Relaxed structures: Sc2O

In Sc2O, every O atom was replaced by N or S. Each began in the structure of Sc2O, and the atoms and the lattice relaxed within its symmetry.

Sc2O (P-3m1), relaxed in AM05 (VASP):
{"group": "P-3m1", "cell": {"a": 3.203, "c": 5.158}, "sites": [["O", "1a", 0, 0, 0], ["Sc", "2d", "1/3", "2/3", 0.2366]]}

Sc2O (P-3m1), relaxed in rMS-RPBEl (VASP):
{"group": "P-3m1", "cell": {"a": 3.255, "c": 5.248}, "sites": [["O", "1a", 0, 0, 0], ["Sc", "2d", "1/3", "2/3", 0.2427]]}

Sc2O (P-3m1), relaxed in LAK (VASP):
{"group": "P-3m1", "cell": {"a": 3.255, "c": 5.264}, "sites": [["O", "1a", 0, 0, 0], ["Sc", "2d", "1/3", "2/3", 0.245]]}

Sc2O (P-3m1), relaxed in HSE06 (our DFT code):
{"group": "P-3m1", "cell": {"a": 3.225, "c": 5.164}, "sites": [["O", "1a", 0, 0, 0], ["Sc", "2d", "1/3", "2/3", 0.2387]]}

Sc2O (P-3m1), relaxed in vdW-DF-cx (SIESTA):
{"group": "P-3m1", "cell": {"a": 3.199, "c": 5.172}, "sites": [["O", "1a", 0, 0, 0], ["Sc", "2d", "1/3", "2/3", 0.2399]]}

Sc2N (P-3m1), relaxed in AM05 (VASP):
{"group": "P-3m1", "cell": {"a": 3.198, "c": 5.374}, "sites": [["N", "1a", 0, 0, 0], ["Sc", "2d", "1/3", "2/3", 0.2249]]}

Sc2N (P-3m1), relaxed in rMS-RPBEl (VASP):
{"group": "P-3m1", "cell": {"a": 3.259, "c": 5.422}, "sites": [["N", "1a", 0, 0, 0], ["Sc", "2d", "1/3", "2/3", 0.2278]]}

Sc2N (P-3m1), relaxed in LAK (VASP):
{"group": "P-3m1", "cell": {"a": 3.259, "c": 5.42}, "sites": [["N", "1a", 0, 0, 0], ["Sc", "2d", "1/3", "2/3", 0.2287]]}

Sc2N (P-3m1), relaxed in vdW-DF-cx (SIESTA):
{"group": "P-3m1", "cell": {"a": 3.204, "c": 5.361}, "sites": [["N", "1a", 0, 0, 0], ["Sc", "2d", "1/3", "2/3", 0.2274]]}

Sc2S (P-3m1), relaxed in AM05 (VASP):
{"group": "P-3m1", "cell": {"a": 3.5, "c": 5.687}, "sites": [["S", "1a", 0, 0, 0], ["Sc", "2d", "1/3", "2/3", 0.2669]]}

Sc2S (P-3m1), relaxed in rMS-RPBEl (VASP):
{"group": "P-3m1", "cell": {"a": 3.565, "c": 5.814}, "sites": [["S", "1a", 0, 0, 0], ["Sc", "2d", "1/3", "2/3", 0.2709]]}

Sc2S (P-3m1), relaxed in LAK (VASP):
{"group": "P-3m1", "cell": {"a": 3.573, "c": 5.842}, "sites": [["S", "1a", 0, 0, 0], ["Sc", "2d", "1/3", "2/3", 0.2742]]}

Sc2S (P-3m1), relaxed in HSE06 (our DFT code):
{"group": "P-3m1", "cell": {"a": 3.528, "c": 5.746}, "sites": [["S", "1a", 0, 0, 0], ["Sc", "2d", "1/3", "2/3", 0.2698]]}

Sc2S (P-3m1), relaxed in vdW-DF-cx (SIESTA):
{"group": "P-3m1", "cell": {"a": 3.503, "c": 5.713}, "sites": [["S", "1a", 0, 0, 0], ["Sc", "2d", "1/3", "2/3", 0.2707]]}

Sc2N (P-3m1), held on the lattice of Sc2O, relaxed in r2SCAN (our DFT code):
{"group": "P-3m1", "cell": {"a": 3.224, "c": 5.191}, "sites": [["N", "1a", 0, 0, 0], ["Sc", "2d", "1/3", "2/3", 0.2306]]}

Sc2N (P-3m1), held on the lattice of Sc2O, relaxed in PBEsol (our DFT code):
{"group": "P-3m1", "cell": {"a": 3.197, "c": 5.145}, "sites": [["N", "1a", 0, 0, 0], ["Sc", "2d", "1/3", "2/3", 0.2302]]}

Sc2N (P-3m1), held on the lattice of Sc2O, relaxed in AM05 (VASP):
{"group": "P-3m1", "cell": {"a": 3.203, "c": 5.158}, "sites": [["N", "1a", 0, 0, 0], ["Sc", "2d", "1/3", "2/3", 0.2301]]}

Sc2N (P-3m1), held on the lattice of Sc2O, relaxed in rMS-RPBEl (VASP):
{"group": "P-3m1", "cell": {"a": 3.255, "c": 5.247}, "sites": [["N", "1a", 0, 0, 0], ["Sc", "2d", "1/3", "2/3", 0.2321]]}

Sc2N (P-3m1), held on the lattice of Sc2O, relaxed in LAK (VASP):
{"group": "P-3m1", "cell": {"a": 3.255, "c": 5.264}, "sites": [["N", "1a", 0, 0, 0], ["Sc", "2d", "1/3", "2/3", 0.2326]]}

Sc2N (P-3m1), held on the lattice of Sc2O, relaxed in HSE06 (our DFT code):
{"group": "P-3m1", "cell": {"a": 3.225, "c": 5.164}, "sites": [["N", "1a", 0, 0, 0], ["Sc", "2d", "1/3", "2/3", 0.2306]]}

Sc2N (P-3m1), held on the lattice of Sc2O, relaxed in vdW-DF-cx (SIESTA):
{"group": "P-3m1", "cell": {"a": 3.199, "c": 5.172}, "sites": [["N", "1a", 0, 0, 0], ["Sc", "2d", "1/3", "2/3", 0.232]]}
